Relaxed structures from a DFT study of Te on P's site in InP (F-43m)

They can include metastable forms and reference structures, such as a clean host or a free molecule. Learned potentials proposed many of the starting structures, and made any amorphous part.

A periodic cell (In27P26Te, charge +1), relaxed in r2SCAN+rVV10:
54
Lattice="-8.8286 0 8.8286 0 8.8286 8.8286 -8.8286 8.8286 0" pbc="T T T"
In -2.961 2.952 0.012
In -5.887 5.877 0.015
In -2.95 0.021 2.939
In -8.816 5.88 2.94
In -5.875 2.954 2.951
In -2.932 5.887 2.965
In -0.136 3.113 3.104
In -5.726 8.685 3.106
P -4.401 4.41 4.427
P -7.37 7.331 4.449
P -10.307 10.283 4.442
In -5.887 0.023 5.873
In -8.818 2.956 5.864
In -11.768 5.903 5.889
In -5.864 5.89 5.895
In -8.812 8.84 5.912
In -2.932 8.827 5.895
In -11.76 11.771 5.897
In -5.882 11.771 5.919
In -8.822 14.714 5.898
P -7.38 4.446 7.341
P -13.216 10.283 7.349
P -10.297 7.366 7.361
P -4.401 7.358 7.368
P -7.349 10.302 7.378
P -10.293 13.24 7.364
In -5.729 3.113 8.69
In -0.152 8.692 8.668
In -8.817 5.925 8.841
In -11.749 8.838 8.846
In -5.872 8.834 8.832
In -8.825 11.78 8.835
In -11.76 14.715 8.832
P -10.313 4.443 10.278
P -13.209 7.329 10.292
P -7.35 7.379 10.308
Te -16.18 10.292 10.306
P -10.281 10.299 10.309
P -4.415 10.307 10.306
P -7.35 13.237 10.309
P -13.209 13.275 10.341
P -10.313 16.171 10.323
In -5.881 5.929 11.775
In -8.825 8.834 11.787
In -11.74 11.772 11.772
P -7.351 10.31 13.24
P -10.299 13.26 13.247
P -10.288 7.355 13.256
P -13.208 10.331 13.277
P -16.141 13.275 13.277
P -13.231 16.204 13.251
P -10.32 10.343 16.163
P -13.235 13.258 16.189
P -16.155 16.168 16.17

A periodic cell (In27P26Te, charge -1), relaxed in r2SCAN+rVV10:
54
Lattice="-8.8286 0 8.8286 0 8.8286 8.8286 -8.8286 8.8286 0" pbc="T T T"
In -2.958 0.037 2.928
In -5.894 2.984 2.934
In -0.029 3.009 3.039
In -8.848 5.913 2.965
In -5.093 7.977 3.722
P -4.439 4.463 4.386
P -10.342 10.332 4.429
P -7.481 7.327 4.504
In -2.984 3.01 5.849
In -5.902 0.038 5.872
In -5.943 5.883 5.926
In -8.879 8.857 5.896
P -10.315 7.367 7.342
P -13.234 10.334 7.32
P -7.391 10.347 7.342
P -10.325 13.297 7.332
P -7.389 4.372 7.395
P -4.462 7.397 7.374
In -5.799 3.015 8.799
In -14.694 5.912 8.811
In -8.843 5.903 8.812
In -2.967 5.953 8.802
In -0.034 8.807 8.796
In -11.758 8.863 8.778
In -5.921 8.878 8.821
In -8.845 11.842 8.811
P -13.14 7.319 10.168
P -10.252 4.363 10.266
P -7.377 7.383 10.282
P -10.313 10.348 10.268
P -4.433 10.33 10.287
P -13.221 13.306 10.302
P -7.367 13.293 10.291
P -10.321 16.197 10.304
Te -15.892 10.068 10.594
In -11.721 5.872 11.707
In -8.837 8.876 11.739
In -5.9 5.929 11.759
In -11.775 11.816 11.77
P -10.287 7.395 13.195
P -7.37 10.331 13.224
P -13.265 10.415 13.215
P -10.307 13.252 13.243
P -13.249 16.212 13.239
P -16.182 13.305 13.268
In -8.856 5.955 14.69
In -11.829 8.853 14.66
In -14.713 11.811 14.708
In -8.857 11.777 14.711
In -11.785 14.725 14.704
P -10.311 10.282 16.171
P -13.244 13.247 16.181
P -16.181 16.197 16.167
In -11.772 11.773 17.629

A periodic cell (In27P26Te, atomic moments summing to 0.5 μB), relaxed in r2SCAN+rVV10:
54
Lattice="-8.8286 0 8.8286 0 8.8286 8.8286 -8.8286 8.8286 0" pbc="T T T"
In -2.959 0.031 2.935
In -5.892 2.973 2.936
In -8.839 5.894 2.951
In -0.075 3.048 3.066
In -5.406 8.339 3.417
P -4.425 4.443 4.4
P -10.331 10.313 4.435
P -7.443 7.308 4.498
In -5.895 0.032 5.869
In -8.832 2.959 5.874
In -2.961 2.988 5.869
In -11.779 5.899 5.881
In -5.898 5.885 5.908
In -8.86 8.846 5.902
P -10.309 7.361 7.35
P -13.226 10.315 7.327
P -7.379 10.325 7.349
P -10.312 13.274 7.346
P -7.374 4.406 7.374
P -4.433 7.384 7.357
In -5.768 3.052 8.749
In -0.083 8.746 8.745
In -11.78 2.956 8.826
In -14.708 5.891 8.819
In -8.833 5.909 8.823
In -2.955 5.928 8.811
In -11.756 8.85 8.797
In -5.905 8.861 8.817
In -8.84 11.813 8.817
P -13.154 7.303 10.211
P -10.275 4.399 10.283
P -7.367 7.38 10.292
P -10.309 10.328 10.277
P -4.428 10.319 10.293
P -13.217 13.292 10.313
P -7.365 13.269 10.294
P -10.321 16.184 10.313
Te -15.996 10.131 10.488
In -11.743 5.879 11.753
In -5.892 5.927 11.764
In -8.842 8.862 11.752
In -11.758 11.8 11.766
P -10.3 7.381 13.223
P -7.366 10.32 13.228
P -10.305 13.252 13.244
P -13.244 16.206 13.243
P -13.187 10.384 13.296
P -16.169 13.292 13.27
In -8.846 5.927 14.703
In -11.763 8.848 14.721
In -14.717 11.797 14.728
P -10.292 10.32 16.19
P -13.24 13.249 16.184
P -16.171 16.184 16.165

A periodic cell (In64P63Te, charge +1), relaxed in r2SCAN+rVV10:
128
Lattice="-11.7714 0 11.7714 0 11.7714 11.7714 -11.7714 11.7714 0" pbc="T T T"
In -5.893 2.953 2.947
In -8.825 5.883 2.946
In -2.966 5.913 2.949
In -5.861 8.806 2.951
In -0.165 3.12 3.11
In -8.659 11.608 3.113
P -4.413 4.417 4.415
P -7.355 7.355 4.417
P -10.315 10.266 4.449
P -13.274 13.23 4.448
In -8.824 2.953 5.877
In -2.965 2.952 5.91
In -5.883 5.888 5.888
In -0.005 5.913 5.91
In -14.716 8.836 5.884
In -8.821 8.806 5.91
In -2.943 8.829 5.887
In -11.765 11.78 5.909
In -5.861 11.767 5.91
In -8.832 14.714 5.912
P -7.356 4.417 7.357
P -10.314 7.359 7.357
P -4.413 7.357 7.357
P -13.245 10.302 7.358
P -7.355 10.3 7.359
P -16.185 13.232 7.358
P -10.298 13.245 7.372
P -13.242 16.189 7.358
In -5.861 2.952 8.805
In -14.717 5.896 8.825
In -8.822 5.914 8.804
In -2.943 5.888 8.827
In -17.658 8.835 8.826
In -11.772 8.838 8.831
In -5.883 8.83 8.827
In -0.007 8.808 8.803
In -14.711 11.774 8.832
In -8.823 11.77 8.836
In -2.968 11.769 8.802
In -11.776 14.722 8.836
In -5.889 14.721 8.831
In -8.827 17.659 8.833
P -10.321 4.454 10.264
P -13.247 7.365 10.296
P -7.356 7.361 10.299
P -16.185 10.302 10.299
P -10.301 10.304 10.3
P -4.415 10.302 10.297
P -19.095 13.23 10.267
P -13.242 13.244 10.301
P -7.357 13.248 10.3
P -16.184 16.189 10.3
P -10.298 16.188 10.3
P -13.243 19.129 10.298
In -8.662 3.119 11.604
In -0.172 11.611 11.597
In -11.768 5.919 11.774
In -5.861 5.914 11.765
In -14.712 8.838 11.77
In -8.823 8.841 11.766
In -2.967 8.808 11.762
In -17.636 11.78 11.777
In -11.77 11.777 11.773
In -5.892 11.772 11.765
In -14.707 14.722 11.767
In -8.83 14.717 11.772
In -2.969 14.717 11.774
In -11.776 17.653 11.766
In -5.891 17.659 11.769
In -8.835 20.582 11.776
P -13.277 4.453 13.222
P -16.185 7.359 13.229
P -10.3 7.377 13.243
P -19.093 10.265 13.228
P -13.242 10.304 13.242
P -7.357 10.306 13.243
Te -22.071 13.242 13.242
P -16.171 13.245 13.244
P -10.3 13.246 13.242
P -4.429 13.248 13.241
P -13.243 16.187 13.244
P -7.358 16.188 13.241
P -10.301 19.116 13.242
P -19.093 16.225 13.262
P -16.185 19.132 13.255
P -13.278 22.041 13.256
In -8.831 5.919 14.71
In -11.776 8.841 14.719
In -5.887 8.84 14.714
In -14.708 11.771 14.719
In -8.83 11.779 14.712
In -2.964 11.784 14.707
In -17.632 14.715 14.71
In -11.77 14.717 14.711
In -14.71 17.659 14.714
In -11.767 20.583 14.706
P -13.242 7.36 16.187
P -16.183 10.3 16.188
P -10.298 10.305 16.184
P -13.243 13.248 16.184
P -7.358 13.246 16.184
P -19.091 13.264 16.222
P -22.049 16.224 16.221
P -16.184 16.194 16.188
P -10.302 16.189 16.184
P -19.124 19.138 16.188
P -13.246 19.134 16.185
P -16.185 22.077 16.185
In -11.776 11.772 17.649
In -11.773 17.66 17.65
In -8.827 8.84 17.654
In -5.888 11.777 17.652
In -14.712 14.721 17.652
In -17.656 17.666 17.657
P -13.244 10.302 19.126
P -10.301 13.248 19.112
P -16.186 13.26 19.127
P -19.125 16.194 19.13
P -13.248 16.195 19.124
P -22.057 19.132 19.128
P -16.187 19.137 19.127
P -19.127 22.077 19.126
In -8.834 11.784 20.575
In -11.769 14.718 20.571
P -13.28 13.268 22.032
P -22.055 22.04 22.034
P -16.188 16.195 22.067
P -19.127 19.133 22.069

A periodic cell (In27P26Te, charge +1), relaxed in HSE06:
54
Lattice="-8.8286 0 8.8286 0 8.8286 8.8286 -8.8286 8.8286 0" pbc="T T T"
In -2.956 2.953 0.01
In -5.887 5.878 0.015
In -2.95 0.02 2.941
In -8.813 5.879 2.941
In -5.877 2.953 2.951
In -2.934 5.891 2.961
In -0.147 3.115 3.107
In -5.717 8.679 3.112
P -4.403 4.413 4.425
P -7.365 7.335 4.448
P -10.311 10.287 4.447
In -5.885 0.02 5.875
In -8.818 2.955 5.868
In -11.767 5.901 5.891
In -5.868 5.891 5.894
In -8.813 8.842 5.912
In -2.935 8.825 5.893
In -11.761 11.78 5.896
In -5.88 11.776 5.915
In -8.825 14.718 5.895
P -7.374 4.446 7.341
P -13.211 10.286 7.345
P -10.297 7.366 7.362
P -4.406 7.359 7.367
P -7.345 10.304 7.372
P -10.289 13.242 7.368
In -5.723 3.116 8.679
In -0.154 8.686 8.671
In -8.819 5.921 8.839
In -11.748 8.842 8.845
In -5.875 8.836 8.835
In -8.822 11.776 8.836
In -11.762 14.719 8.829
P -10.315 4.445 10.285
P -13.21 7.333 10.293
P -7.348 7.368 10.309
Te -16.173 10.295 10.311
P -10.287 10.304 10.312
P -4.412 10.309 10.305
P -7.35 13.237 10.307
P -13.21 13.273 10.332
P -10.314 16.167 10.323
In -5.879 5.921 11.777
In -8.823 8.835 11.78
In -11.745 11.776 11.776
P -7.352 10.307 13.243
P -10.295 13.258 13.248
P -10.288 7.359 13.252
P -13.209 10.325 13.278
P -16.151 13.271 13.276
P -13.231 16.2 13.252
P -10.319 10.332 16.163
P -13.235 13.257 16.192
P -16.16 16.167 16.17

A periodic cell (In27P26Te, net moment 1 μB), relaxed in HSE06:
54
Lattice="-8.8286 0 8.8286 0 8.8286 8.8286 -8.8286 8.8286 0" pbc="T T T"
In -5.881 5.888 0.017
In -2.943 0.019 2.944
In -5.878 2.953 2.949
In -8.81 5.888 2.948
In -2.935 5.888 2.955
In -0.145 3.124 3.105
In -5.678 8.648 3.152
P -4.407 4.413 4.42
P -10.307 10.294 4.445
P -7.37 7.337 4.453
In -5.883 0.019 5.88
In -2.936 2.958 5.892
In -11.764 5.899 5.894
In -5.871 5.888 5.893
In -0.003 5.889 5.889
In -8.817 8.838 5.91
In -2.94 8.815 5.888
In -5.87 11.775 5.923
P -7.381 4.441 7.339
P -13.214 10.294 7.348
P -10.302 7.372 7.358
P -4.414 7.355 7.372
P -7.351 10.307 7.368
P -10.289 13.243 7.369
In -5.724 3.126 8.68
In -0.164 8.684 8.662
In -8.829 5.921 8.827
In -2.938 5.891 8.827
In -11.751 8.839 8.841
In -5.881 8.84 8.833
In -8.82 11.778 8.838
In -2.962 11.779 8.828
P -10.316 4.44 10.276
P -13.206 7.337 10.288
P -7.349 7.362 10.307
Te -16.158 10.277 10.326
P -10.291 10.307 10.305
P -4.411 10.305 10.306
P -7.351 13.247 10.306
P -13.206 13.27 10.338
P -10.313 16.167 10.32
In -5.874 5.919 11.783
In -8.824 8.841 11.775
In -11.735 11.776 11.787
P -10.285 7.355 13.242
P -7.352 10.306 13.244
P -10.293 13.265 13.246
P -13.201 10.334 13.283
P -16.146 13.27 13.28
P -13.228 16.203 13.255
In -8.829 11.781 14.692
P -10.326 10.327 16.158
P -13.239 13.263 16.195
P -16.164 16.167 16.169

A periodic cell (In27P26Te, charge -1), relaxed in HSE06:
54
Lattice="-8.8286 0 8.8286 0 8.8286 8.8286 -8.8286 8.8286 0" pbc="T T T"
In -2.954 0.037 2.929
In -5.891 2.98 2.938
In -0.033 3.009 3.01
In -8.845 5.912 2.96
In -5.121 8.037 3.698
P -4.427 4.441 4.398
P -10.327 10.332 4.423
P -7.481 7.336 4.489
In -5.9 0.038 5.875
In -2.969 2.991 5.86
In -5.924 5.901 5.895
In -8.871 8.854 5.895
P -10.313 7.371 7.344
P -13.237 10.334 7.332
P -7.382 10.339 7.346
P -10.318 13.291 7.339
P -7.378 4.393 7.379
P -4.453 7.387 7.372
In -5.824 3.012 8.794
In -14.698 5.91 8.814
In -8.84 5.901 8.815
In -2.965 5.945 8.813
In -0.047 8.813 8.782
In -11.76 8.858 8.785
In -5.911 8.868 8.822
In -8.84 11.829 8.816
P -13.159 7.331 10.17
P -10.271 4.387 10.277
P -7.373 7.383 10.285
P -10.309 10.341 10.276
P -4.429 10.329 10.289
P -13.232 13.292 10.297
P -7.364 13.284 10.295
P -10.312 16.202 10.299
Te -15.92 10.059 10.567
In -11.755 5.894 11.727
In -8.838 8.867 11.749
In -5.898 5.926 11.759
In -11.776 11.815 11.77
P -10.288 7.384 13.204
P -7.369 10.329 13.228
P -13.241 10.427 13.242
P -10.307 13.255 13.238
P -13.247 16.213 13.24
P -16.187 13.292 13.256
In -8.843 5.945 14.692
In -11.83 8.839 14.658
In -14.714 11.812 14.709
In -8.852 11.781 14.714
In -11.78 14.726 14.708
P -10.317 10.287 16.166
P -13.247 13.251 16.182
P -16.186 16.201 16.175
In -11.77 11.778 17.633

A periodic cell (In27P26Te, net moment 1 μB), relaxed in HSE06:
54
Lattice="-8.8286 0 8.8286 0 8.8286 8.8286 -8.8286 8.8286 0" pbc="T T T"
In -2.958 0.031 2.932
In -5.889 2.974 2.939
In -8.838 5.891 2.947
In -0.069 3.039 3.046
In -5.415 8.353 3.408
P -4.42 4.441 4.406
P -10.324 10.313 4.427
P -7.448 7.318 4.489
In -5.897 0.03 5.87
In -8.83 2.955 5.877
In -2.958 2.978 5.871
In -11.778 5.898 5.882
In -5.901 5.895 5.896
In -8.859 8.849 5.905
In -5.891 11.796 5.904
P -13.233 10.314 7.332
P -10.313 13.278 7.343
P -7.37 4.412 7.369
P -10.307 7.361 7.351
P -4.425 7.377 7.356
P -7.376 10.323 7.356
In -11.777 2.952 8.828
In -5.787 3.042 8.756
In -14.711 5.889 8.82
In -8.83 5.908 8.826
In -2.955 5.922 8.822
In -0.072 8.762 8.756
In -11.753 8.852 8.797
In -5.898 8.856 8.817
In -8.841 11.812 8.816
P -13.163 7.315 10.206
P -10.282 4.407 10.286
P -7.365 7.383 10.291
P -10.301 10.324 10.281
P -4.429 10.319 10.294
P -13.228 13.282 10.315
P -7.364 13.263 10.294
P -10.314 16.189 10.31
Te -15.995 10.132 10.491
In -11.756 5.89 11.752
In -5.894 5.928 11.764
In -8.841 8.855 11.759
In -11.754 11.8 11.764
P -10.303 7.375 13.231
P -7.364 10.32 13.227
P -10.302 13.253 13.246
P -13.243 16.207 13.242
P -13.195 10.393 13.287
P -16.168 13.28 13.261
In -8.835 5.922 14.702
In -11.773 8.851 14.712
P -10.295 10.315 16.189
P -13.239 13.249 16.187
P -16.175 16.188 16.172

A periodic cell (In27P26Te, charge +1), relaxed in DD-RSH-CAM:
54
Lattice="-8.8286 0 8.8286 0 8.8286 8.8286 -8.8286 8.8286 0" pbc="T T T"
In -2.961 2.952 0.012
In -5.887 5.877 0.015
In -2.95 0.021 2.939
In -8.816 5.88 2.94
In -5.875 2.954 2.951
In -2.932 5.887 2.965
In -0.136 3.113 3.104
In -5.726 8.685 3.106
P -4.401 4.41 4.427
P -7.37 7.331 4.449
P -10.307 10.283 4.442
In -5.887 0.023 5.873
In -8.818 2.956 5.864
In -11.768 5.903 5.889
In -5.864 5.89 5.895
In -8.812 8.84 5.912
In -2.932 8.827 5.895
In -11.76 11.771 5.897
In -5.882 11.771 5.919
In -8.822 14.714 5.898
P -7.38 4.446 7.341
P -13.216 10.283 7.349
P -10.297 7.366 7.361
P -4.401 7.358 7.368
P -7.349 10.302 7.378
P -10.293 13.24 7.364
In -5.729 3.113 8.69
In -0.152 8.692 8.668
In -8.817 5.925 8.841
In -11.749 8.838 8.846
In -5.872 8.834 8.832
In -8.825 11.78 8.835
In -11.76 14.715 8.832
P -10.313 4.443 10.278
P -13.209 7.329 10.292
P -7.35 7.379 10.308
Te -16.18 10.292 10.306
P -10.281 10.299 10.309
P -4.415 10.307 10.306
P -7.35 13.237 10.309
P -13.209 13.275 10.341
P -10.313 16.171 10.323
In -5.881 5.929 11.775
In -8.825 8.834 11.787
In -11.74 11.772 11.772
P -7.351 10.31 13.24
P -10.299 13.26 13.247
P -10.288 7.355 13.256
P -13.208 10.331 13.277
P -16.141 13.275 13.277
P -13.231 16.204 13.251
P -10.32 10.343 16.163
P -13.235 13.258 16.189
P -16.155 16.168 16.17

A periodic cell (In27P26Te, net moment 1 μB), relaxed in DD-RSH-CAM:
54
Lattice="-8.8286 0 8.8286 0 8.8286 8.8286 -8.8286 8.8286 0" pbc="T T T"
In -5.883 5.889 0.016
In -2.943 0.018 2.945
In -8.811 5.89 2.947
In -5.876 2.952 2.951
In -2.932 5.886 2.957
In -0.146 3.127 3.106
In -5.68 8.651 3.15
P -4.405 4.413 4.421
P -10.306 10.293 4.443
P -7.368 7.336 4.455
In -5.882 0.018 5.88
In -2.936 2.956 5.892
In -11.765 5.899 5.893
In -5.869 5.886 5.896
In -0.003 5.888 5.889
In -8.818 8.838 5.909
In -2.938 8.813 5.89
In -5.87 11.775 5.923
P -7.385 4.441 7.338
P -13.216 10.294 7.349
P -10.303 7.372 7.358
P -4.414 7.356 7.373
P -7.352 10.306 7.369
P -10.291 13.243 7.367
In -5.723 3.129 8.679
In -0.167 8.681 8.658
In -8.829 5.922 8.827
In -2.939 5.889 8.827
In -11.753 8.84 8.839
In -5.88 8.841 8.834
In -8.823 11.779 8.835
In -2.963 11.778 8.828
P -10.316 4.44 10.273
P -13.205 7.336 10.289
P -7.349 7.363 10.308
Te -16.161 10.279 10.323
P -10.29 10.306 10.305
P -4.411 10.305 10.307
P -7.35 13.246 10.307
P -13.206 13.271 10.341
P -10.315 16.167 10.321
In -5.872 5.92 11.784
In -8.823 8.841 11.776
In -11.735 11.776 11.787
P -10.284 7.355 13.241
P -7.35 10.306 13.244
P -10.291 13.265 13.245
P -13.2 10.335 13.285
P -16.143 13.27 13.28
P -13.227 16.203 13.255
In -8.829 11.78 14.692
P -10.326 10.33 16.158
P -13.239 13.264 16.196
P -16.163 16.167 16.167

A periodic cell (In27P26Te, charge -1), relaxed in DD-RSH-CAM:
54
Lattice="-8.8286 0 8.8286 0 8.8286 8.8286 -8.8286 8.8286 0" pbc="T T T"
In -2.955 0.037 2.929
In -5.889 2.98 2.939
In -0.024 3.002 3.01
In -8.845 5.912 2.959
In -5.125 8.032 3.694
P -4.429 4.449 4.396
P -10.328 10.334 4.42
P -7.48 7.339 4.489
In -5.901 0.037 5.875
In -2.973 2.994 5.857
In -5.929 5.897 5.901
In -8.874 8.858 5.895
P -10.314 7.371 7.343
P -13.24 10.336 7.33
P -7.383 10.341 7.348
P -10.321 13.293 7.336
P -7.38 4.387 7.384
P -4.457 7.39 7.371
In -5.826 3.006 8.803
In -14.699 5.91 8.813
In -8.841 5.902 8.814
In -2.966 5.948 8.811
In -0.039 8.819 8.79
In -11.759 8.863 8.783
In -5.912 8.869 8.823
In -8.842 11.832 8.814
P -13.158 7.333 10.17
P -10.264 4.381 10.275
P -7.374 7.383 10.285
P -10.308 10.343 10.275
P -4.429 10.331 10.289
P -13.23 13.294 10.296
P -7.363 13.285 10.296
P -10.311 16.204 10.298
Te -15.9 10.041 10.588
In -11.749 5.889 11.721
In -8.836 8.868 11.748
In -5.898 5.925 11.76
In -11.776 11.815 11.768
P -10.291 7.386 13.201
P -7.369 10.33 13.228
P -13.25 10.423 13.233
P -10.306 13.255 13.238
P -13.248 16.213 13.239
P -16.187 13.294 13.258
In -8.846 5.948 14.692
In -11.831 8.841 14.657
In -14.716 11.811 14.709
In -8.853 11.779 14.714
In -11.782 14.725 14.707
P -10.317 10.285 16.166
P -13.248 13.25 16.182
P -16.187 16.203 16.176
In -11.77 11.776 17.632

A periodic cell (In27P26Te, net moment 1 μB), relaxed in DD-RSH-CAM:
54
Lattice="-8.8286 0 8.8286 0 8.8286 8.8286 -8.8286 8.8286 0" pbc="T T T"
In -2.958 0.031 2.932
In -5.888 2.972 2.94
In -0.065 3.037 3.044
In -5.416 8.354 3.408
P -4.42 4.443 4.406
P -10.323 10.313 4.426
P -7.448 7.32 4.487
In -5.898 0.03 5.869
In -8.83 2.955 5.877
In -2.959 2.977 5.87
In -11.778 5.897 5.881
In -5.901 5.894 5.897
In -8.86 8.851 5.905
In -5.892 11.796 5.904
P -13.235 10.315 7.333
P -10.314 13.278 7.342
P -7.371 4.411 7.37
P -10.308 7.361 7.35
P -4.427 7.378 7.356
P -7.377 10.323 7.357
In -11.777 2.952 8.828
In -5.789 3.039 8.76
In -8.83 5.908 8.825
In -2.955 5.922 8.822
In -0.069 8.765 8.759
In -11.753 8.854 8.796
In -5.898 8.856 8.818
In -8.842 11.812 8.816
P -13.164 7.317 10.207
P -10.281 4.406 10.285
P -7.366 7.383 10.292
P -10.3 10.324 10.281
P -4.429 10.32 10.294
P -13.228 13.282 10.316
P -7.364 13.262 10.295
P -10.314 16.191 10.31
Te -15.984 10.123 10.502
In -11.755 5.889 11.751
In -5.894 5.928 11.764
In -8.84 8.855 11.76
In -11.753 11.8 11.763
In -8.838 14.719 11.774
P -10.303 7.376 13.229
P -7.364 10.32 13.227
P -10.301 13.253 13.245
P -13.243 16.207 13.243
P -13.197 10.393 13.286
P -16.168 13.281 13.261
In -8.835 5.923 14.701
In -11.774 8.851 14.711
P -10.295 10.315 16.188
P -13.24 13.25 16.188
P -16.175 16.19 16.173
In -14.713 14.718 17.649
